Relaxed structures from a DFT study of Si on Zr's site in ZrO2 (Pca21)

They can include metastable forms and reference structures, such as a clean host or a free molecule. Learned potentials proposed many of the starting structures, and made any amorphous part.

A periodic cell (O64SiZr31, charge +2), relaxed in r2SCAN:
96
Lattice="10.5722 0 0 5.2861 -10.1442 0 5.2861 0 -10.1948" pbc="T T T"
Zr 16.034 -8.971 -10.176
Zr 13.362 -6.31 -10.184
Zr 10.762 -3.945 -10.184
Zr 18.688 -6.336 -10.14
Zr 13.343 -1.262 -10.149
Zr 8.174 -1.324 -10.042
Si 10.823 -8.721 -9.897
O 6.689 -0.019 -9.197
O 20.083 -9.737 -9.023
O 14.716 -10 -8.887
O 12.024 -5.266 -8.9
O 17.291 -5.229 -8.915
O 14.653 -4.889 -8.921
O 9.371 -4.849 -8.884
O 12.077 -0.161 -8.868
O 6.113 -2.767 -8.489
O 11.284 -7.944 -8.42
O 16.604 -7.914 -8.443
O 13.957 -7.279 -8.398
O 11.354 -2.848 -8.418
O 13.988 -2.148 -8.394
O 8.602 -7.172 -8.252
O 8.715 -2.195 -8.281
Zr 5.153 -1.106 -7.758
Zr 13.115 -8.974 -7.689
Zr 18.385 -8.914 -7.624
Zr 10.421 -6.227 -7.631
Zr 15.725 -6.244 -7.642
Zr 7.769 -3.915 -7.615
Zr 13.084 -3.881 -7.638
Zr 10.511 -1.185 -7.575
O 6.548 -0.19 -6.494
O 9.178 -9.959 -6.409
O 14.459 -9.951 -6.371
O 6.505 -5.236 -6.361
O 11.819 -5.249 -6.371
O 14.442 -4.893 -6.359
O 9.169 -4.875 -6.348
O 11.825 -0.166 -6.266
O 12.522 -7.961 -5.875
O 12.514 -2.85 -5.868
O 4.597 -2.172 -5.889
O 7.225 -7.941 -5.819
O 9.878 -7.263 -5.827
O 15.164 -7.286 -5.844
O 7.224 -2.884 -5.823
O 9.901 -2.18 -5.789
Zr 10.742 -8.979 -5.161
Zr 8.095 -6.251 -5.107
Zr 13.401 -6.274 -5.11
Zr 10.76 -3.901 -5.106
Zr 5.436 -3.846 -5.079
Zr 8.104 -1.184 -5.138
Zr 13.414 -1.183 -5.079
Zr 16.024 -8.942 -5.045
O 6.697 -0.203 -3.875
O 14.642 -9.985 -3.814
O 9.371 -9.944 -3.821
O 6.723 -5.272 -3.801
O 12.035 -5.286 -3.816
O 9.385 -4.903 -3.805
O 14.677 -4.93 -3.798
O 12.038 -0.227 -3.587
O 3.417 -2.274 -3.358
O 6.047 -7.922 -3.29
O 11.29 -7.94 -3.348
O 8.652 -7.258 -3.292
O 13.974 -7.305 -3.272
O 6.02 -2.887 -3.256
O 11.323 -2.925 -3.318
O 8.658 -2.237 -3.321
Zr 12.974 -8.932 -2.632
Zr 7.777 -3.927 -2.553
Zr 13.087 -3.929 -2.554
Zr 10.361 -1.313 -2.608
Zr 7.806 -8.87 -2.513
Zr 5.147 -6.288 -2.53
Zr 10.432 -6.25 -2.546
Zr 5.089 -1.211 -2.549
O 8.964 -10.11 -1.257
O 14.323 -10.02 -1.286
O 11.779 -5.231 -1.258
O 9.14 -4.947 -1.252
O 6.484 -0.194 -1.27
O 15.774 -9.776 -1.173
O 6.521 -5.337 -1.248
O 3.861 -4.999 -1.24
O 12.443 -2.74 -0.868
O 12.448 -7.92 -0.807
O 9.726 -7.412 -0.827
O 9.829 -2.21 -0.768
O 7.23 -2.919 -0.735
O 4.576 -2.281 -0.734
O 7.033 -8.142 -0.615
O 4.617 -7.412 -0.418
Zr 10.742 -3.887 -0.012

A periodic cell (O128SiZr63, charge +4), relaxed in r2SCAN:
192
Lattice="0 10.1442 10.1948 0 10.1442 -10.1948 -10.5722 10.1442 0" pbc="T T T"
O -1.057 10.334 -9.148
O -3.832 15.004 -8.942
O -6.495 15.412 -8.936
O -9.082 20.209 -8.836
O -1.744 12.964 -8.397
O -7.232 18.134 -8.395
Zr -2.801 11.352 -7.663
Zr -5.444 14.04 -7.673
Zr -8.085 16.398 -7.66
Zr -0.169 8.95 -7.646
O -1.416 10.33 -6.453
O -4.064 15.039 -6.387
O -6.711 15.409 -6.395
O -9.326 20.136 -6.383
O -8.757 22.599 -6.03
O -3.362 12.344 -5.884
O -5.99 13.027 -5.887
O -0.75 13.017 -5.857
O -3.358 17.424 -5.852
O -0.701 7.958 -5.847
O -8.653 17.407 -5.848
O -6.007 18.086 -5.848
Zr -2.488 8.952 -5.127
Zr -5.126 11.341 -5.138
Zr -7.768 14.03 -5.147
Zr -2.505 14.011 -5.09
Zr -10.416 16.391 -5.096
Zr -5.119 16.41 -5.133
Zr -7.782 19.075 -5.093
Zr -10.415 21.464 -5.123
O -1.23 10.326 -3.869
O -6.508 15.408 -3.854
O -1.184 5.233 -3.796
O -3.866 9.949 -3.836
O -6.49 10.318 -3.849
O -9.137 15.006 -3.809
O -3.874 15.03 -3.841
O -1.223 15.383 -3.826
O -9.152 20.109 -3.84
O -3.853 20.092 -3.842
O -6.497 20.456 -3.83
O -9.133 25.178 -3.803
O -7.139 12.978 -3.407
O -9.841 22.496 -3.352
O -1.923 7.926 -3.31
O -4.551 12.355 -3.331
O -1.931 13.007 -3.298
O -9.842 17.402 -3.279
O -4.568 17.399 -3.29
O -7.223 18.081 -3.283
O -1.902 18.094 -3.295
O -7.201 23.135 -3.35
Zr -8.004 11.293 -2.672
Zr -5.434 14.072 -2.664
Zr -0.111 3.833 -2.564
Zr -5.428 8.911 -2.588
Zr -0.167 8.962 -2.593
Zr -2.813 11.318 -2.576
Zr -0.154 14.02 -2.555
Zr -8.093 16.397 -2.561
Zr -2.792 16.402 -2.577
Zr -5.446 19.097 -2.566
Zr -8.079 21.463 -2.564
Zr -2.767 6.213 -2.542
O -4.042 9.896 -1.284
O -6.721 10.226 -1.321
O -1.424 10.315 -1.3
O -4.096 14.983 -1.292
O -6.677 15.381 -1.294
O -1.436 15.397 -1.279
O -9.354 20.071 -1.284
O -4.064 20.09 -1.29
O -6.711 20.467 -1.282
O -9.361 25.2 -1.268
O -1.394 5.076 -1.238
O -9.351 14.974 -1.226
O -7.679 12.495 -0.877
O -0.714 7.899 -0.785
O -3.482 12.36 -0.77
O -6.233 12.843 -0.831
O -0.755 12.997 -0.761
O -3.342 17.379 -0.757
O -0.724 18.11 -0.763
O -8.66 22.496 -0.782
O -3.3 22.469 -0.763
O -5.998 23.153 -0.763
O -8.677 27.655 -0.82
O -0.463 2.545 -0.665
O -3.315 7.211 -0.722
O -5.984 7.92 -0.728
O -8.615 17.336 -0.684
O -5.996 18.092 -0.739
Si -0.216 0.958 -0.263
Zr -2.471 3.826 0.043
Zr -5.104 6.21 -0.039
Zr -7.705 8.914 -0.016
Zr -2.45 8.93 -0.029
Zr -5.051 11.186 0.015
Zr -2.492 14.03 -0.023
Zr -10.429 16.407 0.006
Zr -5.095 16.413 -0.038
Zr -7.761 19.097 -0.012
Zr -2.505 19.072 -0.02
Zr -10.402 21.465 -0.025
Zr -5.113 21.469 -0.028
Zr -7.772 24.17 -0.015
Zr -10.423 26.555 -0.029
Zr -7.792 14.287 0.116
O -9.492 11.467 1.019
O -1.245 5.288 1.304
O -3.834 9.941 1.261
O -6.455 10.322 1.285
O -1.206 10.331 1.255
O -3.868 15.034 1.265
O -1.217 15.429 1.269
O -6.511 15.462 1.279
O -9.133 20.109 1.268
O -3.804 20.132 1.265
O -6.468 20.474 1.257
O -9.143 25.211 1.266
O -9.227 14.987 1.371
O -9.815 27.64 1.74
O -4.581 7.242 1.8
O -1.919 7.963 1.801
O -4.59 12.338 1.77
O -1.935 13.036 1.796
O -7.259 13.09 1.794
O -9.864 17.407 1.814
O -4.548 17.432 1.772
O -7.224 18.125 1.844
O -1.929 18.144 1.82
O -9.845 22.501 1.781
O -4.498 22.531 1.753
O -7.198 23.164 1.785
Zr -2.829 6.288 2.519
Zr -0.153 8.981 2.536
Zr -2.786 11.345 2.538
Zr -5.434 14.034 2.546
Zr -0.156 14.035 2.524
Zr -2.805 16.405 2.532
Zr -5.425 19.109 2.53
Zr -8.079 21.478 2.525
Zr -5.412 8.926 2.557
Zr -7.898 11.371 2.641
Zr -8.101 16.473 2.614
Zr -0.247 4.042 2.668
O -1.435 5.266 3.826
O -4.056 9.967 3.806
O -6.676 10.3 3.847
O -1.416 10.343 3.812
O -4.074 15.029 3.817
O -6.717 15.388 3.826
O -1.429 15.406 3.83
O -9.347 20.108 3.832
O -4.059 20.116 3.806
O -6.697 20.481 3.805
O -9.361 25.187 3.812
O -9.383 15.096 3.886
O -3.365 12.354 4.348
O -6.071 12.942 4.275
O -0.698 13.016 4.347
O -3.356 17.41 4.344
O -5.986 18.088 4.345
O -8.636 22.475 4.342
O -0.709 7.96 4.35
O -8.64 17.43 4.388
Zr -2.465 8.967 5.074
Zr -5.106 11.316 5.094
Zr -2.46 14.031 5.092
Zr -7.777 14.056 5.09
Zr -5.111 16.398 5.094
Zr -7.739 19.111 5.066
Zr -10.402 21.477 5.082
Zr -10.425 16.449 5.151
O -1.194 10.322 6.367
O -3.829 15.013 6.368
O -6.489 15.381 6.359
O -9.125 20.04 6.413
O -4.551 12.34 6.887
O -1.862 12.989 6.908
O -9.854 17.408 6.925
O -4.541 17.362 6.927
O -7.174 18.067 6.872
O -9.759 22.477 6.901
Zr -0.148 8.96 7.638
Zr -2.815 11.328 7.591
Zr -5.44 14.025 7.629
Zr -8.073 16.396 7.624
O -1.447 10.35 8.904
O -4.057 14.995 8.91
O -6.716 15.394 8.909
O -9.558 20.429 9.033

A periodic cell (O64SiZr31, charge +3, atomic moments summing to 0.9 μB), relaxed in r2SCAN:
96
Lattice="10.5722 0 0 5.2861 -10.1442 0 5.2861 0 -10.1948" pbc="T T T"
Zr 18.637 -6.292 -10.166
Zr 10.703 -3.891 -10.172
Zr 8.117 -1.194 -10.182
Zr 13.391 -1.223 -10.187
Zr 16.099 -9.098 -10.146
Zr 13.337 -6.036 -10.033
O 20.113 -9.908 -9.069
O 11.375 -8.156 -9.026
O 14.683 -9.969 -8.904
O 17.294 -5.265 -8.915
O 9.35 -4.908 -8.895
O 14.636 -4.834 -8.89
O 12.066 -0.156 -8.877
O 11.954 -5.23 -8.807
O 6.833 -0.339 -8.754
O 16.586 -7.919 -8.424
O 8.698 -7.3 -8.402
O 13.924 -7.217 -8.361
O 5.998 -2.9 -8.373
O 11.275 -2.844 -8.376
O 8.654 -2.203 -8.399
O 13.924 -2.119 -8.337
Zr 13.096 -8.951 -7.66
Zr 18.343 -8.915 -7.591
Zr 15.696 -6.263 -7.615
Zr 10.388 -6.246 -7.616
Zr 7.752 -3.894 -7.627
Zr 13.041 -3.806 -7.567
Zr 5.148 -1.192 -7.633
Zr 10.423 -1.185 -7.584
O 9.135 -9.972 -6.416
O 9.15 -4.921 -6.382
O 14.4 -9.948 -6.349
O 6.485 -5.244 -6.349
O 11.75 -5.209 -6.328
O 14.403 -4.888 -6.344
O 11.765 -0.159 -6.305
O 6.486 -0.149 -6.331
O 12.379 -7.837 -6.05
O 9.802 -7.312 -5.93
O 7.176 -7.932 -5.839
O 15.111 -7.286 -5.832
O 7.211 -2.871 -5.822
O 12.47 -2.838 -5.813
O 4.561 -2.2 -5.822
O 9.83 -2.186 -5.822
Zr 10.721 -8.942 -5.109
Zr 8.068 -6.251 -5.098
Zr 13.353 -6.253 -5.113
Zr 5.432 -3.884 -5.071
Zr 10.718 -3.848 -5.07
Zr 8.071 -1.183 -5.07
Zr 13.379 -1.175 -5.095
Zr 15.992 -8.944 -5.049
O 9.342 -9.958 -3.846
O 14.647 -9.969 -3.784
O 6.71 -5.276 -3.78
O 11.999 -5.243 -3.806
O 9.342 -4.88 -3.826
O 14.641 -4.904 -3.798
O 6.7 -0.167 -3.796
O 11.999 -0.241 -3.705
O 11.336 -7.893 -3.37
O 8.731 -7.307 -3.387
O 6.083 -7.929 -3.264
O 13.963 -7.311 -3.325
O 6.027 -2.898 -3.255
O 3.382 -2.227 -3.314
O 11.275 -2.876 -3.244
O 8.663 -2.18 -3.224
Zr 7.836 -8.969 -2.628
Zr 13.048 -8.958 -2.55
Zr 5.127 -6.28 -2.559
Zr 10.437 -6.203 -2.63
Zr 5.116 -1.214 -2.567
Zr 7.771 -3.889 -2.528
Zr 13.062 -3.885 -2.546
Zr 10.41 -1.157 -2.486
O 9.13 -10.07 -1.315
O 11.762 -5.264 -1.252
O 9.171 -4.914 -1.256
O 14.398 -9.912 -1.219
O 6.48 -5.342 -1.197
O 3.838 -5.006 -1.244
O 6.516 -0.259 -1.242
O 6.322 -9.84 -1.011
O 12.363 -7.902 -0.788
O 8.213 -7.813 -0.833
O 9.663 -7.446 -0.816
O 1.888 -2.787 -0.792
O 4.561 -2.26 -0.755
O 4.604 -7.532 -0.721
O 7.25 -2.964 -0.667
O 9.873 -2.166 -0.702
Si 5.125 -9.005 -0.062
Zr 10.75 -3.873 -0.007

A periodic cell (O64SiZr31, charge +4), relaxed in HSE06:
96
Lattice="10.5722 0 0 5.2861 -10.1442 0 5.2861 0 -10.1948" pbc="T T T"
Si 10.665 -9.667 -10.176
Zr 16.106 -9.099 -10.157
Zr 10.686 -3.905 -10.182
Zr 13.37 -1.243 -10.175
Zr 18.455 -6.221 -10.083
Zr 13.315 -6.038 -10.054
O 10.984 -8.004 -9.909
O 20.072 -10.074 -9.013
O 6.616 -0.152 -9.031
O 14.651 -9.973 -8.929
O 17.201 -5.201 -8.896
O 14.593 -4.854 -8.905
O 9.262 -4.845 -8.915
O 12.054 -0.131 -8.901
O 11.911 -5.203 -8.848
O 11.253 -7.888 -8.488
O 16.576 -7.873 -8.486
O 8.642 -7.268 -8.454
O 13.896 -7.243 -8.378
O 5.964 -2.856 -8.4
O 11.231 -2.833 -8.408
O 13.882 -2.182 -8.362
O 8.594 -2.139 -8.379
Zr 13.069 -8.97 -7.682
Zr 18.318 -8.887 -7.598
Zr 15.64 -6.259 -7.606
Zr 10.308 -6.15 -7.61
Zr 7.71 -3.821 -7.629
Zr 12.992 -3.823 -7.578
Zr 5.114 -1.222 -7.595
Zr 10.39 -1.185 -7.589
O 9.102 -9.959 -6.418
O 14.382 -9.926 -6.358
O 6.442 -5.209 -6.367
O 9.085 -4.867 -6.37
O 14.351 -4.9 -6.357
O 6.481 -0.135 -6.411
O 11.706 -5.199 -6.327
O 11.732 -0.121 -6.349
O 12.422 -7.875 -5.989
O 17.715 -7.898 -5.872
O 9.784 -7.284 -5.935
O 15.105 -7.258 -5.809
O 7.155 -2.817 -5.848
O 12.429 -2.813 -5.847
O 4.515 -2.198 -5.828
O 9.809 -2.172 -5.82
Zr 10.728 -8.917 -5.138
Zr 15.984 -8.931 -5.061
Zr 13.328 -6.263 -5.101
Zr 8.068 -6.243 -5.12
Zr 5.419 -3.861 -5.103
Zr 10.707 -3.836 -5.072
Zr 8.055 -1.157 -5.09
Zr 13.349 -1.167 -5.115
O 9.347 -9.963 -3.869
O 14.628 -9.965 -3.793
O 6.707 -5.244 -3.82
O 12.001 -5.232 -3.793
O 9.343 -4.879 -3.829
O 14.629 -4.861 -3.823
O 11.986 -0.19 -3.803
O 6.691 -0.145 -3.835
O 11.363 -7.881 -3.379
O 8.73 -7.313 -3.421
O 14.008 -7.306 -3.281
O 6.016 -2.889 -3.282
O 11.304 -2.875 -3.257
O 3.353 -2.212 -3.306
O 8.653 -2.185 -3.261
O 6.082 -7.926 -3.212
Zr 7.87 -8.991 -2.663
Zr 5.168 -6.186 -2.695
Zr 13.051 -8.941 -2.56
Zr 10.411 -6.207 -2.647
Zr 5.116 -1.21 -2.593
Zr 10.417 -1.174 -2.584
Zr 7.765 -3.86 -2.539
Zr 13.06 -3.888 -2.519
O 9.191 -10.073 -1.321
O 9.126 -4.908 -1.269
O 6.582 -0.248 -1.268
O 14.612 -9.817 -1.168
O 6.446 -5.347 -1.231
O 11.685 -5.266 -1.244
O 3.833 -5.224 -1.25
O 1.185 -0.054 -1.202
O 8.234 -7.808 -0.867
O 12.444 -7.912 -0.795
O 9.639 -7.453 -0.834
O 4.529 -2.31 -0.811
O 7.228 -2.958 -0.689
O 1.92 -2.896 -0.731
O 9.869 -2.127 -0.738
Zr 10.69 -3.85 -0.01
Zr 2.843 -1.224 -0.015

A periodic cell (O64SiZr31, charge +3, net moment 1 μB), relaxed in HSE06:
96
Lattice="10.5722 0 0 5.2861 -10.1442 0 5.2861 0 -10.1948" pbc="T T T"
Zr 16.013 -8.94 -10.172
Zr 18.619 -6.278 -10.158
Zr 13.326 -1.261 -10.168
Zr 13.458 -6.107 -10.083
Zr 8.155 -1.256 -10.052
O 11.539 -7.996 -9.623
O 20.201 -9.873 -9.194
O 14.8 -10.026 -8.877
O 17.305 -5.224 -8.917
O 9.365 -4.859 -8.905
O 14.657 -4.878 -8.916
O 12.148 -0.087 -8.907
O 12.008 -5.233 -8.84
O 6.933 -0.235 -8.791
O 16.619 -7.865 -8.454
O 11.394 -2.808 -8.487
O 8.717 -7.251 -8.422
O 13.953 -7.316 -8.444
O 6.076 -2.824 -8.442
O 8.768 -2.263 -8.352
O 14.005 -2.135 -8.411
O 11.331 -7.932 -8.328
Zr 5.244 -1.097 -7.738
Zr 13.213 -9.037 -7.574
Zr 18.361 -8.866 -7.617
Zr 15.71 -6.256 -7.605
Zr 10.357 -6.093 -7.559
Zr 7.753 -3.873 -7.622
Zr 13.083 -3.816 -7.611
Zr 10.516 -1.23 -7.583
O 9.195 -9.95 -6.496
O 6.474 -5.228 -6.354
O 14.406 -4.906 -6.365
O 14.472 -10.01 -6.326
O 11.767 -5.183 -6.321
O 9.128 -4.882 -6.341
O 6.537 -0.167 -6.342
O 11.82 -0.134 -6.344
O 7.19 -7.912 -5.863
O 12.477 -7.915 -5.906
O 9.827 -7.277 -5.896
O 15.12 -7.322 -5.887
O 12.474 -2.807 -5.897
O 4.591 -2.197 -5.918
O 7.219 -2.868 -5.833
O 9.878 -2.211 -5.817
Zr 13.447 -1.188 -5.173
Zr 16.018 -8.961 -5.065
Zr 10.753 -8.941 -5.144
Zr 8.077 -6.264 -5.069
Zr 13.366 -6.254 -5.098
Zr 5.437 -3.847 -5.089
Zr 8.097 -1.214 -5.061
Zr 10.743 -3.86 -5.024
O 9.357 -9.968 -3.864
O 14.668 -9.99 -3.803
O 6.719 -5.255 -3.797
O 12.043 -5.237 -3.791
O 9.379 -4.939 -3.795
O 14.673 -4.92 -3.818
O 6.711 -0.174 -3.814
O 12.039 -0.239 -3.795
O 11.28 -7.906 -3.361
O 13.966 -7.319 -3.354
O 3.404 -2.258 -3.392
O 6.081 -7.931 -3.307
O 8.646 -7.319 -3.324
O 6.04 -2.866 -3.288
O 11.323 -2.873 -3.271
O 8.69 -2.242 -3.292
Zr 7.817 -9.043 -2.677
Zr 12.969 -8.923 -2.596
Zr 5.128 -6.291 -2.593
Zr 7.779 -3.909 -2.56
Zr 10.408 -1.208 -2.554
Zr 10.399 -6.27 -2.52
Zr 13.091 -3.891 -2.541
Zr 5.097 -1.229 -2.544
O 8.954 -10.051 -1.269
O 14.265 -9.985 -1.295
O 11.768 -5.223 -1.252
O 3.871 -5.041 -1.253
O 6.38 -0.166 -1.251
O 6.18 -9.85 -1.245
O 6.537 -5.425 -1.216
O 9.179 -4.867 -1.247
O 12.381 -7.862 -0.825
O 4.524 -7.604 -0.827
O 9.578 -7.394 -0.82
O 7.225 -2.942 -0.763
O 1.909 -2.776 -0.808
O 4.568 -2.301 -0.79
O 9.864 -2.154 -0.757
Si 15.485 -9.161 -0.403
Zr 5.469 -3.935 -0.007
Zr 10.775 -3.828 -0.024

A periodic cell (O64SiZr31, charge +2), relaxed in HSE06:
96
Lattice="10.5722 0 0 5.2861 -10.1442 0 5.2861 0 -10.1948" pbc="T T T"
Zr 16.031 -3.874 -10.189
Zr 16.072 -9.068 -10.094
Si 10.565 -8.807 -10.073
Zr 18.632 -6.315 -10.147
Zr 10.699 -3.897 -10.15
Zr 8.1 -1.256 -10.076
Zr 13.331 -6.042 -9.991
O 20.153 -9.832 -9.153
O 14.706 -10.02 -8.89
O 11.392 -7.916 -8.891
O 17.316 -5.255 -8.901
O 9.402 -4.955 -8.891
O 14.661 -4.85 -8.876
O 12.102 -0.111 -8.874
O 12.006 -5.156 -8.779
O 6.851 -0.31 -8.758
O 16.599 -7.896 -8.415
O 8.687 -7.287 -8.384
O 13.966 -7.252 -8.377
O 6.041 -2.874 -8.405
O 11.356 -2.782 -8.426
O 8.742 -2.304 -8.403
O 13.983 -2.111 -8.371
Zr 13.067 -8.975 -7.662
Zr 5.192 -1.157 -7.692
Zr 18.346 -8.889 -7.581
Zr 10.428 -6.264 -7.605
Zr 15.691 -6.261 -7.591
Zr 7.759 -3.903 -7.602
Zr 10.431 -1.207 -7.564
Zr 13.069 -3.766 -7.55
O 9.135 -9.978 -6.445
O 14.379 -9.965 -6.363
O 9.122 -4.933 -6.362
O 6.457 -5.228 -6.327
O 11.734 -5.181 -6.312
O 14.381 -4.899 -6.333
O 6.464 -0.127 -6.323
O 11.759 -0.148 -6.297
O 12.373 -7.831 -6.043
O 7.163 -7.915 -5.851
O 9.794 -7.324 -5.93
O 4.54 -2.211 -5.87
O 15.092 -7.298 -5.84
O 7.187 -2.851 -5.841
O 12.443 -2.803 -5.836
O 9.818 -2.202 -5.842
Zr 10.71 -8.939 -5.095
Zr 15.978 -8.943 -5.053
Zr 8.058 -6.258 -5.08
Zr 13.34 -6.261 -5.099
Zr 5.418 -3.857 -5.057
Zr 8.059 -1.18 -5.066
Zr 13.385 -1.167 -5.099
Zr 10.703 -3.84 -5.041
O 9.32 -9.966 -3.843
O 14.644 -9.974 -3.831
O 6.715 -5.253 -3.761
O 11.997 -5.24 -3.794
O 9.351 -4.913 -3.817
O 14.644 -4.924 -3.793
O 6.694 -0.164 -3.786
O 11.98 -0.237 -3.69
O 11.303 -7.878 -3.387
O 8.702 -7.326 -3.385
O 3.374 -2.263 -3.365
O 6.062 -7.901 -3.304
O 13.944 -7.326 -3.334
O 6.018 -2.87 -3.275
O 8.68 -2.242 -3.31
O 11.269 -2.875 -3.248
Zr 7.779 -8.979 -2.602
Zr 10.414 -6.214 -2.618
Zr 13.006 -8.959 -2.537
Zr 5.091 -6.291 -2.545
Zr 7.762 -3.886 -2.531
Zr 13.036 -3.883 -2.532
Zr 5.062 -1.222 -2.536
Zr 10.339 -1.14 -2.469
O 8.855 -0.052 -1.413
O 3.684 -0.011 -1.31
O 6.438 -5.362 -1.161
O 11.72 -5.255 -1.247
O 3.796 -5.039 -1.24
O 9.125 -4.936 -1.245
O 6.35 -0.225 -1.204
O 6.192 -9.663 -1.015
O 12.331 -7.894 -0.792
O 8.223 -7.794 -0.839
O 9.632 -7.473 -0.837
O 1.87 -2.787 -0.801
O 4.527 -2.322 -0.788
O 4.522 -7.581 -0.726
O 7.212 -2.943 -0.728
O 9.853 -2.21 -0.715
Zr 8.055 -1.245 0

A periodic cell (O64SiZr31, charge +1, net moment 1 μB), relaxed in HSE06:
96
Lattice="10.5722 0 0 5.2861 -10.1442 0 5.2861 0 -10.1948" pbc="T T T"
Zr 16.022 -8.938 -10.161
Zr 13.372 -6.23 -10.155
Zr 10.745 -3.914 -10.187
Zr 8.112 -1.255 -10.15
Zr 18.582 -6.243 -10.095
Si 11.053 -9.022 -9.92
O 20.242 -9.907 -9.184
O 6.825 -0.034 -8.975
O 14.742 -9.991 -8.911
O 12.032 -5.231 -8.883
O 17.307 -5.2 -8.887
O 9.396 -4.902 -8.893
O 14.661 -4.88 -8.901
O 12.116 -0.105 -8.899
O 11.274 -7.992 -8.456
O 6.073 -2.786 -8.45
O 16.609 -7.865 -8.419
O 13.952 -7.26 -8.38
O 8.661 -7.241 -8.371
O 11.342 -2.823 -8.45
O 8.691 -2.203 -8.389
O 13.976 -2.144 -8.379
Zr 5.158 -1.139 -7.713
Zr 13.121 -8.92 -7.6
Zr 18.36 -8.89 -7.626
Zr 10.434 -6.28 -7.62
Zr 15.692 -6.233 -7.605
Zr 7.791 -3.866 -7.596
Zr 13.059 -3.84 -7.617
Zr 10.468 -1.186 -7.624
O 9.152 -9.955 -6.454
O 14.449 -9.969 -6.376
O 6.471 -5.215 -6.351
O 9.12 -4.92 -6.35
O 6.517 -0.164 -6.407
O 11.762 -5.218 -6.348
O 14.401 -4.887 -6.346
O 11.794 -0.158 -6.332
O 7.194 -7.917 -5.866
O 12.475 -7.908 -5.867
O 12.48 -2.833 -5.859
O 4.566 -2.178 -5.878
O 9.851 -2.225 -5.889
O 9.84 -7.293 -5.836
O 15.119 -7.285 -5.849
O 7.201 -2.855 -5.849
Zr 10.731 -8.977 -5.11
Zr 16.014 -8.956 -5.083
Zr 8.086 -6.269 -5.07
Zr 13.367 -6.247 -5.074
Zr 10.726 -3.864 -5.051
Zr 5.432 -3.834 -5.091
Zr 8.111 -1.186 -5.099
Zr 13.391 -1.17 -5.104
O 14.66 -9.972 -3.861
O 9.352 -9.974 -3.846
O 12.022 -5.25 -3.797
O 6.712 -5.239 -3.806
O 9.372 -4.942 -3.809
O 14.664 -4.902 -3.81
O 6.712 -0.189 -3.842
O 12.012 -0.188 -3.737
O 3.367 -2.25 -3.35
O 8.68 -2.269 -3.377
O 6.016 -7.908 -3.334
O 11.27 -7.934 -3.32
O 13.965 -7.29 -3.277
O 6.008 -2.858 -3.297
O 11.296 -2.88 -3.275
O 8.599 -7.298 -3.244
Zr 13.022 -8.968 -2.571
Zr 5.147 -6.25 -2.61
Zr 7.772 -3.872 -2.552
Zr 5.079 -1.196 -2.557
Zr 7.677 -8.959 -2.477
Zr 10.385 -6.285 -2.535
Zr 13.037 -3.895 -2.538
Zr 10.369 -1.149 -2.486
O 8.845 -0.089 -1.476
O 8.981 -10.051 -1.27
O 9.104 -4.917 -1.256
O 6.325 -0.132 -1.26
O 6.467 -5.304 -1.248
O 11.735 -5.249 -1.239
O 3.838 -5.109 -1.244
O 6.212 -10.126 -1.125
O 9.791 -7.328 -0.755
O 7.189 -2.875 -0.776
O 1.905 -2.846 -0.789
O 4.525 -2.301 -0.793
O 9.824 -2.264 -0.764
O 12.583 -7.924 -0.745
O 7.076 -7.974 -0.557
O 4.851 -7.781 -0.63
Zr 10.717 -3.872 -0.003
Zr 8.078 -1.203 -0.014

A periodic cell (O64SiZr31), relaxed in HSE06:
96
Lattice="10.5722 0 0 5.2861 -10.1442 0 5.2861 0 -10.1948" pbc="T T T"
Zr 16.001 -8.931 -10.152
Zr 13.37 -6.247 -10.153
Zr 10.754 -3.91 -10.172
Zr 16.033 -3.89 -10.193
Si 10.903 -8.776 -10.073
Zr 18.696 -6.344 -10.137
Zr 8.113 -1.276 -10.088
O 20.203 -9.832 -9.2
O 14.732 -10.01 -8.9
O 12.061 -5.22 -8.87
O 17.341 -5.241 -8.904
O 9.432 -4.917 -8.875
O 14.688 -4.876 -8.887
O 6.819 -0.107 -8.949
O 12.104 -0.119 -8.89
O 11.266 -7.952 -8.536
O 16.6 -7.898 -8.392
O 13.964 -7.275 -8.383
O 6.094 -2.801 -8.449
O 11.371 -2.817 -8.434
O 8.729 -2.248 -8.37
O 14.001 -2.13 -8.378
O 8.654 -7.235 -8.32
Zr 5.184 -1.098 -7.769
Zr 13.095 -8.954 -7.648
Zr 18.365 -8.903 -7.623
Zr 10.449 -6.271 -7.602
Zr 15.709 -6.241 -7.611
Zr 7.786 -3.91 -7.606
Zr 13.086 -3.835 -7.609
Zr 10.478 -1.19 -7.608
O 9.168 -9.959 -6.462
O 14.437 -9.973 -6.383
O 6.513 -0.163 -6.405
O 6.476 -5.226 -6.346
O 11.773 -5.207 -6.345
O 9.127 -4.92 -6.337
O 14.411 -4.895 -6.337
O 11.804 -0.164 -6.318
O 12.465 -7.897 -5.915
O 12.493 -2.834 -5.851
O 4.581 -2.185 -5.877
O 9.869 -2.213 -5.868
O 7.207 -7.927 -5.846
O 9.848 -7.293 -5.829
O 15.13 -7.291 -5.841
O 7.216 -2.869 -5.843
Zr 10.736 -8.98 -5.109
Zr 16.016 -8.96 -5.075
Zr 8.083 -6.27 -5.053
Zr 13.379 -6.261 -5.076
Zr 5.433 -3.838 -5.071
Zr 8.11 -1.194 -5.097
Zr 13.413 -1.172 -5.099
Zr 10.734 -3.862 -5.041
O 9.369 -9.984 -3.85
O 14.662 -9.972 -3.859
O 6.728 -5.238 -3.791
O 12.028 -5.248 -3.806
O 9.383 -4.943 -3.801
O 14.672 -4.925 -3.787
O 6.72 -0.186 -3.837
O 12.017 -0.195 -3.714
O 3.375 -2.261 -3.355
O 8.682 -2.272 -3.372
O 6 -7.902 -3.327
O 11.265 -7.93 -3.337
O 13.933 -7.296 -3.278
O 6.012 -2.854 -3.287
O 11.297 -2.878 -3.273
O 8.597 -7.297 -3.237
Zr 13 -8.965 -2.553
Zr 5.118 -6.295 -2.513
Zr 10.395 -6.281 -2.528
Zr 7.775 -3.883 -2.547
Zr 13.043 -3.901 -2.538
Zr 5.066 -1.202 -2.544
Zr 10.36 -1.144 -2.476
Zr 7.656 -8.939 -2.442
O 8.788 -0.128 -1.492
O 8.928 -10.089 -1.266
O 11.754 -5.247 -1.257
O 6.06 -9.957 -1.161
O 6.475 -5.288 -1.233
O 3.835 -5.033 -1.228
O 9.115 -4.919 -1.249
O 6.284 -0.132 -1.25
O 12.472 -7.933 -0.752
O 9.793 -7.326 -0.761
O 7.199 -2.875 -0.771
O 1.896 -2.809 -0.806
O 4.541 -2.298 -0.77
O 9.842 -2.256 -0.742
O 7.138 -7.96 -0.578
O 4.63 -7.559 -0.635
Zr 8.069 -1.211 0.001
